Relaxed structures: HfPt2

The outermost plane of Pt on both faces of a (101) film of HfPt2 was replaced by Ni, Cu or Pd. The film has 12 atoms in its cell. They relaxed, at the in-plane lattice that an earlier step gave it.

A (101) film of HfPt2, about 13 Å thick ({301} on the underlying tetragonal axes), relaxed in PBEsol:
12
Lattice="3.4207 0 0 -1.7103 4.6474 0 0 0 24.7012" pbc="T T F"
Pt 0 4.075 6.631
Hf 0 1.2 7.662
Pt 1.71 3.113 8.563
Pt 1.71 0.579 9.695
Hf 0 2.505 10.776
Pt 1.71 4.426 11.811
Pt 1.71 1.868 12.89
Hf 0 3.789 13.925
Pt 0 1.068 15.006
Pt 1.71 3.181 16.138
Hf 1.71 0.447 17.039
Pt 0 2.22 18.07

A (101) film of HfPt2, about 13 Å thick ({301} on the underlying tetragonal axes), with Ni for the outermost Pt, relaxed in PBEsol:
12
Lattice="3.4207 0 0 -1.7103 4.6474 0 0 0 24.4401" pbc="T T F"
Ni 0 4.109 6.854
Hf 0 1.244 7.55
Pt 1.71 3.123 8.418
Pt 1.71 0.562 9.534
Hf 0 2.498 10.657
Pt 1.71 4.428 11.675
Pt 1.71 1.866 12.765
Hf 0 3.796 13.783
Pt 0 1.085 14.906
Pt 1.71 3.171 16.022
Hf 1.71 0.403 16.891
Ni 0 2.185 17.586

A (101) film of HfPt2, about 13 Å thick ({301} on the underlying tetragonal axes), with Cu for the outermost Pt, relaxed in PBEsol:
12
Lattice="3.4207 0 0 -1.7103 4.6474 0 0 0 24.4401" pbc="T T F"
Cu 0 3.895 6.64
Hf 0 1.164 7.608
Pt 1.71 3.1 8.341
Pt 1.71 0.542 9.559
Hf 0 2.51 10.659
Pt 1.71 4.433 11.698
Pt 1.71 1.861 12.742
Hf 0 3.785 13.781
Pt 0 1.105 14.882
Pt 1.71 3.194 16.099
Hf 1.71 0.483 16.832
Cu 0 2.399 17.8

A (101) film of HfPt2, about 13 Å thick ({301} on the underlying tetragonal axes), with Pd for the outermost Pt, relaxed in PBEsol:
12
Lattice="3.4207 0 0 -1.7103 4.6474 0 0 0 24.4401" pbc="T T F"
Pd 0 4.041 6.48
Hf 0 1.195 7.567
Pt 1.71 3.111 8.416
Pt 1.71 0.56 9.545
Hf 0 2.504 10.646
Pt 1.71 4.427 11.681
Pt 1.71 1.867 12.759
Hf 0 3.791 13.794
Pt 0 1.087 14.896
Pt 1.71 3.183 16.025
Hf 1.71 0.452 16.873
Pd 0 2.253 17.96
